Relaxed structures: CuNi2AuIn2

A uniaxial stress strained CuNi2AuIn2 along [001]. Positive strain is tensile. Indices refer to the conventional cell of the ordered crystal (Cmmm). The atoms and the rest of the lattice relaxed, so that the only stress is the imposed one.

CuNi2AuIn2 (Cmmm), relaxed in r2SCAN (VASP):
{"group": "Cmmm", "cell": {"a": 5.324, "b": 8.772, "c": 4.382}, "sites": [["Au", "2b", 0, 0.5, 0], ["Cu", "2a", 0, 0, 0], ["In", "4j", 0, 0.1823, 0.5], ["Ni", "4e", 0.25, 0.25, 0]]}

CuNi2AuIn2 (Cmmm), relaxed in PBEsol (VASP):
{"group": "Cmmm", "cell": {"a": 5.268, "b": 8.735, "c": 4.359}, "sites": [["Au", "2b", 0, 0.5, 0], ["Cu", "2a", 0, 0, 0], ["In", "4j", 0, 0.1809, 0.5], ["Ni", "4e", 0.25, 0.25, 0]]}

CuNi2AuIn2 (Cmmm), -3% uniaxial strain along [001], relaxed in r2SCAN (VASP):
{"group": "Cmmm", "cell": {"a": 5.8, "b": 8.338, "c": 4.25}, "sites": [["Au", "2b", 0, 0.5, 0], ["Cu", "2a", 0, 0, 0], ["In", "4j", 0, 0.2269, 0.5], ["Ni", "4e", 0.25, 0.25, 0]]}

CuNi2AuIn2 (Cmmm), -3% uniaxial strain along [001], relaxed in PBEsol (VASP):
{"group": "Cmmm", "cell": {"a": 5.749, "b": 8.287, "c": 4.228}, "sites": [["Au", "2b", 0, 0.5, 0], ["Cu", "2a", 0, 0, 0], ["In", "4j", 0, 0.2248, 0.5], ["Ni", "4e", 0.25, 0.25, 0]]}

CuNi2AuIn2 (Cmmm), -1.5% uniaxial strain along [001], relaxed in r2SCAN (VASP):
{"group": "Cmmm", "cell": {"a": 5.366, "b": 8.771, "c": 4.316}, "sites": [["Au", "2b", 0, 0.5, 0], ["Cu", "2a", 0, 0, 0], ["In", "4j", 0, 0.1844, 0.5], ["Ni", "4e", 0.25, 0.25, 0]]}

CuNi2AuIn2 (Cmmm), -1.5% uniaxial strain along [001], relaxed in PBEsol (VASP):
{"group": "Cmmm", "cell": {"a": 5.293, "b": 8.754, "c": 4.293}, "sites": [["Au", "2b", 0, 0.5, 0], ["Cu", "2a", 0, 0, 0], ["In", "4j", 0, 0.1817, 0.5], ["Ni", "4e", 0.25, 0.25, 0]]}

CuNi2AuIn2 (Cmmm), +1.5% uniaxial strain along [001], relaxed in r2SCAN (VASP):
{"group": "Cmmm", "cell": {"a": 5.293, "b": 8.763, "c": 4.448}, "sites": [["Au", "2b", 0, 0.5, 0], ["Cu", "2a", 0, 0, 0], ["In", "4j", 0, 0.181, 0.5], ["Ni", "4e", 0.25, 0.25, 0]]}

CuNi2AuIn2 (Cmmm), +1.5% uniaxial strain along [001], relaxed in PBEsol (VASP):
{"group": "Cmmm", "cell": {"a": 5.238, "b": 8.726, "c": 4.424}, "sites": [["Au", "2b", 0, 0.5, 0], ["Cu", "2a", 0, 0, 0], ["In", "4j", 0, 0.1797, 0.5], ["Ni", "4e", 0.25, 0.25, 0]]}

CuNi2AuIn2 (Cmmm), +3% uniaxial strain along [001], relaxed in r2SCAN (VASP):
{"group": "Cmmm", "cell": {"a": 5.263, "b": 8.761, "c": 4.513}, "sites": [["Au", "2b", 0, 0.5, 0], ["Cu", "2a", 0, 0, 0], ["In", "4j", 0, 0.1796, 0.5], ["Ni", "4e", 0.25, 0.25, 0]]}

CuNi2AuIn2 (Cmmm), +3% uniaxial strain along [001], relaxed in PBEsol (VASP):
{"group": "Cmmm", "cell": {"a": 5.21, "b": 8.721, "c": 4.49}, "sites": [["Au", "2b", 0, 0.5, 0], ["Cu", "2a", 0, 0, 0], ["In", "4j", 0, 0.1786, 0.5], ["Ni", "4e", 0.25, 0.25, 0]]}

CuNi2AuIn2 (Cmmm), +3% uniaxial strain along [001], other dimensions held, relaxed in r2SCAN (VASP):
{"group": "Cmmm", "cell": {"a": 5.326, "b": 8.769, "c": 4.513}, "sites": [["Au", "2b", 0, 0.5, 0], ["Cu", "2a", 0, 0, 0], ["In", "4j", 0, 0.1825, 0.5], ["Ni", "4e", 0.25, 0.25, 0]]}

CuNi2AuIn2 (Cmmm), +3% uniaxial strain along [001], other dimensions held, relaxed in PBEsol (VASP):
{"group": "Cmmm", "cell": {"a": 5.265, "b": 8.739, "c": 4.49}, "sites": [["Au", "2b", 0, 0.5, 0], ["Cu", "2a", 0, 0, 0], ["In", "4j", 0, 0.1804, 0.5], ["Ni", "4e", 0.25, 0.25, 0]]}
